Computed properties of PdCuAsSe (P4/nmm)

PdCuAsSe was modelled from PdCuAsO (P4/nmm) by replacing O by Se.

Structure relaxed by r2SCAN in our DFT code. Relaxed separately: the hybrid HSE06 (our DFT code), PBEsol (our DFT code) and the machine-learned potential MACE-MPA-0.

Computing times, on virtual CPUs of a shared AMD EPYC server
Method | k-points | One run
r2SCAN (our DFT code) | 10×10×5 | 1.7 min on 1 CPU
PBEsol (our DFT code) | 10×10×5 | 73 s on 1 CPU
SCAN (VASP) | 10×10×5 | not given
OFR2 (VASP) | 10×10×5 | not given
HISS (our DFT code) | 10×10×5 | 40 s on 16 CPUs
HSE06 (our DFT code) | 10×10×5 | 40 s on 16 CPUs
MACE-MPA-0 | n/a | under 1 s on 1 CPU
PBEsol+DMFT (w2dynamics) | 8×8×4 | not given
One run is the wall time to compute the 8-atom cell from scratch, at fixed geometry with those k-points, plus any analysis of its bands, orbitals and charges, which differs between methods. DMFT's k-points and times are for primitive cells, which can have fewer atoms, and one run covers its bands and all the iterations of its loop.

A machine-learned potential finds that this structure, once disturbed, distorts and gains at least 34 meV per atom. HSE06 tends to make a metal's bands too wide and its moments too large, so a GGA is often nearer to measurement. The density of states is a broadened average over interpolated bands, and can be 20% or more from the value at the Fermi level itself.

The crystal is tetragonal (P4/nmm). Its primitive cell in extended XYZ format, in Å:
8
Lattice="4.4786 0 0 0 4.4786 0 0 0 8.7847" pbc="T T T"
Se 0 0 4.392
Se 2.239 2.239 4.392
Cu 2.239 0 3.426
Cu 0 2.239 5.358
As 2.239 0 1.039
As 0 2.239 7.745
Pd 0 0 0
Pd 2.239 2.239 0

At 0 K, r2SCAN finds a vibration that is very soft or unstable.

Method | Formation energy (eV/atom) | Volume per atom (Å³) | Density of states at E_F (states/eV per atom) | Highest phonon at Γ (cm⁻¹)
r2SCAN | −0.091 | 22.03 | 0.32 | 226
HSE06 | −0.119 | 22.26 | 0.24 | 220
PBEsol | −0.048 | 21.57 | 0.37 | 231
MACE-MPA-0 | −0.066 | 23.00 | n/a | 204

It has no band gap in r2SCAN. It has none in HISS or HSE06 either. Dynamical mean-field theory (PBEsol+DMFT in w2dynamics; U = 9.4 eV and J = 0.98 eV on Cu d; U = 5.2 eV and J = 0.7 eV on Pd d; a static U of 2 eV on As p and 3 eV on Se p) describes the paramagnet at 600 K. Such results depend on U and J, and some true Mott insulators stay metals. The paramagnet is a Fermi liquid. It has a mass enhancement of 1.0 and no large unscreened d moment.